Relaxed structures: HfTiNb6

In HfTiNb6, every Nb atom was replaced by Zr, Mo or W. Each began in the structure of HfTiNb6, and the atoms and the lattice relaxed within its symmetry.

HfTiNb6 (Cmmm), relaxed in SOGGA (VASP):
{"group": "Cmmm", "cell": {"a": 6.537, "b": 9.283, "c": 4.64}, "sites": [["Hf", "2a", 0, 0, 0], ["Nb", "4e", 0.25, 0.25, 0], ["Nb", "4h", 0.2407, 0.5, 0.5], ["Nb", "4j", 0, 0.2497, 0.5], ["Ti", "2b", 0, 0.5, 0]]}

HfTiNb6 (Cmmm), relaxed in HSE06 (our DFT code):
{"group": "Cmmm", "cell": {"a": 6.619, "b": 9.456, "c": 4.657}, "sites": [["Hf", "2a", 0, 0, 0], ["Nb", "4e", 0.25, 0.25, 0], ["Nb", "4h", 0.2311, 0.5, 0.5], ["Nb", "4j", 0, 0.2507, 0.5], ["Ti", "2b", 0, 0.5, 0]]}

HfTiZr6 (Cmmm), unstable to distortion according to a learned potential, relaxed in SOGGA (VASP):
{"group": "Cmmm", "cell": {"a": 6.989, "b": 9.962, "c": 4.864}, "sites": [["Hf", "2a", 0, 0, 0], ["Ti", "2b", 0, 0.5, 0], ["Zr", "4e", 0.25, 0.25, 0], ["Zr", "4h", 0.2128, 0.5, 0.5], ["Zr", "4j", 0, 0.2185, 0.5]]}

HfTiZr6 (Cmmm), unstable to distortion according to a learned potential, relaxed in r2SCAN (our DFT code):
{"group": "Cmmm", "cell": {"a": 7.123, "b": 10.116, "c": 4.938}, "sites": [["Hf", "2a", 0, 0, 0], ["Ti", "2b", 0, 0.5, 0], ["Zr", "4e", 0.25, 0.25, 0], ["Zr", "4h", 0.2088, 0.5, 0.5], ["Zr", "4j", 0, 0.2128, 0.5]]}

HfTiZr6 (Cmmm), unstable to distortion according to a learned potential, relaxed in HSE06 (our DFT code):
{"group": "Cmmm", "cell": {"a": 6.988, "b": 10.257, "c": 4.999}, "sites": [["Hf", "2a", 0, 0, 0], ["Ti", "2b", 0, 0.5, 0], ["Zr", "4e", 0.25, 0.25, 0], ["Zr", "4h", 0.2061, 0.5, 0.5], ["Zr", "4j", 0, 0.212, 0.5]]}

HfTiMo6 (Cmmm), relaxed in SOGGA (VASP):
{"group": "Cmmm", "cell": {"a": 6.307, "b": 8.931, "c": 4.448}, "sites": [["Hf", "2a", 0, 0, 0], ["Mo", "4e", 0.25, 0.25, 0], ["Mo", "4h", 0.2446, 0.5, 0.5], ["Mo", "4j", 0, 0.2516, 0.5], ["Ti", "2b", 0, 0.5, 0]]}

HfTiMo6 (Cmmm), relaxed in r2SCAN (our DFT code):
{"group": "Cmmm", "cell": {"a": 6.37, "b": 9.013, "c": 4.489}, "sites": [["Hf", "2a", 0, 0, 0], ["Mo", "4e", 0.25, 0.25, 0], ["Mo", "4h", 0.2442, 0.5, 0.5], ["Mo", "4j", 0, 0.2517, 0.5], ["Ti", "2b", 0, 0.5, 0]]}

HfTiMo6 (Cmmm), relaxed in HSE06 (our DFT code):
{"group": "Cmmm", "cell": {"a": 6.359, "b": 8.974, "c": 4.466}, "sites": [["Hf", "2a", 0, 0, 0], ["Mo", "4e", 0.25, 0.25, 0], ["Mo", "4h", 0.2435, 0.5, 0.5], ["Mo", "4j", 0, 0.2517, 0.5], ["Ti", "2b", 0, 0.5, 0]]}

HfTiW6 (Cmmm), relaxed in SOGGA (VASP):
{"group": "Cmmm", "cell": {"a": 6.31, "b": 9.009, "c": 4.492}, "sites": [["Hf", "2a", 0, 0, 0], ["Ti", "2b", 0, 0.5, 0], ["W", "4e", 0.25, 0.25, 0], ["W", "4h", 0.2448, 0.5, 0.5], ["W", "4j", 0, 0.2508, 0.5]]}

HfTiW6 (Cmmm), relaxed in r2SCAN (our DFT code):
{"group": "Cmmm", "cell": {"a": 6.351, "b": 9.088, "c": 4.523}, "sites": [["Hf", "2a", 0, 0, 0], ["Ti", "2b", 0, 0.5, 0], ["W", "4e", 0.25, 0.25, 0], ["W", "4h", 0.2445, 0.5, 0.5], ["W", "4j", 0, 0.2509, 0.5]]}

HfTiW6 (Cmmm), relaxed in HSE06 (our DFT code):
{"group": "Cmmm", "cell": {"a": 6.325, "b": 9.064, "c": 4.533}, "sites": [["Hf", "2a", 0, 0, 0], ["Ti", "2b", 0, 0.5, 0], ["W", "4e", 0.25, 0.25, 0], ["W", "4h", 0.2443, 0.5, 0.5], ["W", "4j", 0, 0.2511, 0.5]]}

HfTiZr6 (Cmmm), held on the lattice of HfTiNb6, relaxed in PBEsol (our DFT code):
{"group": "Cmmm", "cell": {"a": 6.557, "b": 9.311, "c": 4.655}, "sites": [["Hf", "2a", 0, 0, 0], ["Ti", "2b", 0, 0.5, 0], ["Zr", "4e", 0.25, 0.25, 0], ["Zr", "4h", 0.2346, 0.5, 0.5], ["Zr", "4j", 0, 0.2405, 0.5]]}

HfTiZr6 (Cmmm), held on the lattice of HfTiNb6, relaxed in SOGGA (VASP):
{"group": "Cmmm", "cell": {"a": 6.537, "b": 9.283, "c": 4.64}, "sites": [["Hf", "2a", 0, 0, 0], ["Ti", "2b", 0, 0.5, 0], ["Zr", "4e", 0.25, 0.25, 0], ["Zr", "4h", 0.2346, 0.5, 0.5], ["Zr", "4j", 0, 0.2405, 0.5]]}

HfTiZr6 (Cmmm), held on the lattice of HfTiNb6, relaxed in r2SCAN (our DFT code):
{"group": "Cmmm", "cell": {"a": 6.621, "b": 9.445, "c": 4.692}, "sites": [["Hf", "2a", 0, 0, 0], ["Ti", "2b", 0, 0.5, 0], ["Zr", "4e", 0.25, 0.25, 0], ["Zr", "4h", 0.2164, 0.5, 0.5], ["Zr", "4j", 0, 0.2201, 0.5]]}

HfTiZr6 (Cmmm), held on the lattice of HfTiNb6, relaxed in HSE06 (our DFT code):
{"group": "Cmmm", "cell": {"a": 6.619, "b": 9.468, "c": 4.652}, "sites": [["Hf", "2a", 0, 0, 0], ["Ti", "2b", 0, 0.5, 0], ["Zr", "4e", 0.25, 0.25, 0], ["Zr", "4h", 0.211, 0.5, 0.5], ["Zr", "4j", 0, 0.2143, 0.5]]}
